Relaxed structures: Bi4Se3

In Bi4Se3, one Bi atom in 16 (3-fold site) was replaced by Be or Lu. All runs used one cell of 28 atoms, in which the atoms and the lattice relaxed.

Bi4Se3 (R-3m), relaxed in optB88-vdW (CP2K):
{"group": "R-3m", "cell": {"a": 4.371, "c": 41.054}, "sites": [["Bi", "6c", 0, 0, 0.1457], ["Bi", "6c", 0, 0, 0.2874], ["Se", "3a", 0, 0, 0], ["Se", "6c", 0, 0, 0.4164]]}

Be substituting for Bi (3-fold site) in Bi4Se3 (R-3m), 1 in 16, spin-polarized, relaxed in r2SCAN+D3(BJ) (our DFT code):
{"group": "R3m", "cell": {"a": 8.432, "c": 41.296}, "sites": [["Be", "3a", 0, 0, 0.1668], ["Bi", "3a", 0, 0, 0.2875], ["Bi", "3a", 0, 0, 0.7124], ["Bi", "3a", 0, 0, 0.854], ["Bi", "9b", 0.0012, 0.5006, 0.7117], ["Bi", "9b", 0.0021, 0.5011, 0.2871], ["Bi", "9b", 0.008, 0.504, 0.8516], ["Bi", "9b", 0.1681, 0.3362, 0.4775], ["Se", "3a", 0, 0, 0.4152], ["Se", "3a", 0, 0, 0.5831], ["Se", "3a", 0, 0, 0.9996], ["Se", "9b", 0.167, 0.3341, 0.3331], ["Se", "9b", 0.1671, 0.3343, 0.917], ["Se", "9b", 0.1675, 0.3349, 0.7491]]}

Be substituting for Bi (3-fold site) in Bi4Se3 (R-3m), 1 in 16, spin-polarized, relaxed in rVV10 (our DFT code):
{"group": "R3m", "cell": {"a": 8.622, "c": 41.098}, "sites": [["Be", "3a", 0, 0, 0.1672], ["Bi", "3a", 0, 0, 0.2869], ["Bi", "3a", 0, 0, 0.7131], ["Bi", "3a", 0, 0, 0.8546], ["Bi", "9b", 0.0014, 0.5007, 0.7125], ["Bi", "9b", 0.0025, 0.5012, 0.2862], ["Bi", "9b", 0.0095, 0.5048, 0.8522], ["Bi", "9b", 0.168, 0.336, 0.4769], ["Se", "3a", 0, 0, 0.4168], ["Se", "3a", 0, 0, 0.5811], ["Se", "3a", 0, 0, 0.9995], ["Se", "9b", 0.1669, 0.3338, 0.3331], ["Se", "9b", 0.1671, 0.3341, 0.9153], ["Se", "9b", 0.1671, 0.3343, 0.7508]]}

Be substituting for Bi (3-fold site) in Bi4Se3 (R-3m), 1 in 16, spin-polarized, relaxed in BEEF-vdW (VASP):
{"group": "R3m", "cell": {"a": 8.564, "c": 43.242}, "sites": [["Be", "3a", 0, 0, 0.8318], ["Bi", "3a", 0, 0, 0.1471], ["Bi", "3a", 0, 0, 0.2884], ["Bi", "3a", 0, 0, 0.7114], ["Bi", "9b", 0.0025, 0.5013, 0.8565], ["Bi", "9b", 0.167, 0.334, 0.6227], ["Bi", "9b", 0.1675, 0.335, 0.0452], ["Bi", "9b", 0.1681, 0.3363, 0.4814], ["Se", "3a", 0, 0, 0.0003], ["Se", "3a", 0, 0, 0.4147], ["Se", "3a", 0, 0, 0.5867], ["Se", "9b", 0.0006, 0.5003, 0.5863], ["Se", "9b", 0.1668, 0.3337, 0.7476], ["Se", "9b", 0.1671, 0.3341, 0.3335]]}

Be substituting for Bi (3-fold site) in Bi4Se3 (R-3m), 1 in 16, spin-polarized, relaxed in r2SCAN+rVV10 (our DFT code):
{"group": "R3m", "cell": {"a": 8.402, "c": 41.783}, "sites": [["Be", "3a", 0, 0, 0.1663], ["Bi", "3a", 0, 0, 0.2879], ["Bi", "3a", 0, 0, 0.7124], ["Bi", "3a", 0, 0, 0.8533], ["Bi", "9b", 0.001, 0.5005, 0.7115], ["Bi", "9b", 0.002, 0.501, 0.2876], ["Bi", "9b", 0.0045, 0.5023, 0.8518], ["Bi", "9b", 0.168, 0.3359, 0.4766], ["Se", "3a", 0, 0, 0.4149], ["Se", "3a", 0, 0, 0.5839], ["Se", "3a", 0, 0, 0.9998], ["Se", "9b", 0.1668, 0.3335, 0.9176], ["Se", "9b", 0.1668, 0.3336, 0.3333], ["Se", "9b", 0.1677, 0.3353, 0.7487]]}

Lu substituting for Bi (3-fold site) in Bi4Se3 (R-3m), 1 in 16, relaxed in r2SCAN+D3(BJ) (our DFT code):
{"group": "R3m", "cell": {"a": 8.561, "c": 39.868}, "sites": [["Bi", "3a", 0, 0, 0.287], ["Bi", "3a", 0, 0, 0.7103], ["Bi", "3a", 0, 0, 0.8553], ["Bi", "9b", 0.0017, 0.5008, 0.7136], ["Bi", "9b", 0.0035, 0.5017, 0.2865], ["Bi", "9b", 0.0047, 0.5024, 0.1473], ["Bi", "9b", 0.0325, 0.5163, 0.8521], ["Lu", "3a", 0, 0, 0.1289], ["Se", "3a", 0, 0, 0.0003], ["Se", "3a", 0, 0, 0.4171], ["Se", "3a", 0, 0, 0.5817], ["Se", "9b", 0.1694, 0.3387, 0.9172], ["Se", "9b", 0.1735, 0.3469, 0.3362], ["Se", "9b", 0.1765, 0.3529, 0.7535]]}

Lu substituting for Bi (3-fold site) in Bi4Se3 (R-3m), 1 in 16, relaxed in rVV10 (our DFT code):
{"group": "R3m", "cell": {"a": 8.723, "c": 40.179}, "sites": [["Bi", "3a", 0, 0, 0.1443], ["Bi", "3a", 0, 0, 0.2893], ["Bi", "3a", 0, 0, 0.7132], ["Bi", "9b", 0.1672, 0.3344, 0.6195], ["Bi", "9b", 0.1686, 0.3371, 0.0476], ["Bi", "9b", 0.1692, 0.3383, 0.1864], ["Bi", "9b", 0.1829, 0.3658, 0.4802], ["Lu", "3a", 0, 0, 0.8714], ["Se", "3a", 0, 0, 0.4202], ["Se", "3a", 0, 0, 0.5818], ["Se", "3a", 0, 0, 0.9999], ["Se", "9b", 0.0046, 0.5023, 0.4173], ["Se", "9b", 0.0116, 0.5058, 0.9972], ["Se", "9b", 0.018, 0.509, 0.5785]]}

Lu substituting for Bi (3-fold site) in Bi4Se3 (R-3m), 1 in 16, relaxed in BEEF-vdW (VASP):
{"group": "R3m", "cell": {"a": 8.72, "c": 41.284}, "sites": [["Bi", "3a", 0, 0, 0.1454], ["Bi", "3a", 0, 0, 0.2916], ["Bi", "3a", 0, 0, 0.7135], ["Bi", "9b", 0.1677, 0.3355, 0.6194], ["Bi", "9b", 0.1678, 0.3355, 0.0459], ["Bi", "9b", 0.1686, 0.3371, 0.1869], ["Bi", "9b", 0.1833, 0.3666, 0.4817], ["Lu", "3a", 0, 0, 0.8729], ["Se", "3a", 0, 0, 0.4164], ["Se", "3a", 0, 0, 0.5836], ["Se", "3a", 0, 0, 0.9993], ["Se", "9b", 0.0034, 0.5017, 0.4149], ["Se", "9b", 0.0128, 0.5064, 0.9968], ["Se", "9b", 0.0211, 0.5105, 0.5802]]}

Lu substituting for Bi (3-fold site) in Bi4Se3 (R-3m), 1 in 16, relaxed in r2SCAN+rVV10 (our DFT code):
{"group": "R3m", "cell": {"a": 8.567, "c": 39.837}, "sites": [["Bi", "3a", 0, 0, 0.1447], ["Bi", "3a", 0, 0, 0.2896], ["Bi", "3a", 0, 0, 0.713], ["Bi", "9b", 0.1675, 0.335, 0.6197], ["Bi", "9b", 0.1685, 0.337, 0.0469], ["Bi", "9b", 0.1691, 0.3382, 0.1861], ["Bi", "9b", 0.1829, 0.3658, 0.4811], ["Lu", "3a", 0, 0, 0.8711], ["Se", "3a", 0, 0, 0.4185], ["Se", "3a", 0, 0, 0.5827], ["Se", "3a", 0, 0, 0.9997], ["Se", "9b", 0.0054, 0.5027, 0.4162], ["Se", "9b", 0.0135, 0.5068, 0.9971], ["Se", "9b", 0.0194, 0.5097, 0.5797]]}

Lu substituting for Bi (3-fold site) in Bi4Se3 (R-3m), 1 in 16, relaxed in HSE06+D3(BJ) (our DFT code):
{"group": "R3m", "cell": {"a": 8.414, "c": 38.897}, "sites": [["Bi", "3a", 0, 0, 0.144], ["Bi", "3a", 0, 0, 0.2894], ["Bi", "3a", 0, 0, 0.7131], ["Bi", "9b", 0.1675, 0.3349, 0.6198], ["Bi", "9b", 0.1688, 0.3377, 0.0478], ["Bi", "9b", 0.1695, 0.3391, 0.1865], ["Bi", "9b", 0.1812, 0.3625, 0.479], ["Lu", "3a", 0, 0, 0.8697], ["Se", "3a", 0, 0, 0.0001], ["Se", "3a", 0, 0, 0.4211], ["Se", "3a", 0, 0, 0.5815], ["Se", "9b", 0.0041, 0.502, 0.4177], ["Se", "9b", 0.0106, 0.5053, 0.9974], ["Se", "9b", 0.0151, 0.5075, 0.5788]]}

Lu substituting for Bi (3-fold site) in Bi4Se3 (R-3m), 1 in 16, relaxed in optB88-vdW (CP2K):
{"group": "R3m", "cell": {"a": 8.764, "c": 40.253}, "sites": [["Bi", "3a", 0, 0, 0.1447], ["Bi", "3a", 0, 0, 0.2897], ["Bi", "3a", 0, 0, 0.7132], ["Bi", "9b", 0.1676, 0.3353, 0.6193], ["Bi", "9b", 0.1685, 0.337, 0.0473], ["Bi", "9b", 0.1688, 0.3376, 0.1861], ["Bi", "9b", 0.183, 0.366, 0.4813], ["Lu", "3a", 0, 0, 0.8722], ["Se", "3a", 0, 0, 0.4194], ["Se", "3a", 0, 0, 0.5822], ["Se", "3a", 0, 0, 0.9997], ["Se", "9b", 0.0053, 0.5027, 0.4168], ["Se", "9b", 0.0134, 0.5067, 0.9968], ["Se", "9b", 0.0211, 0.5106, 0.5786]]}
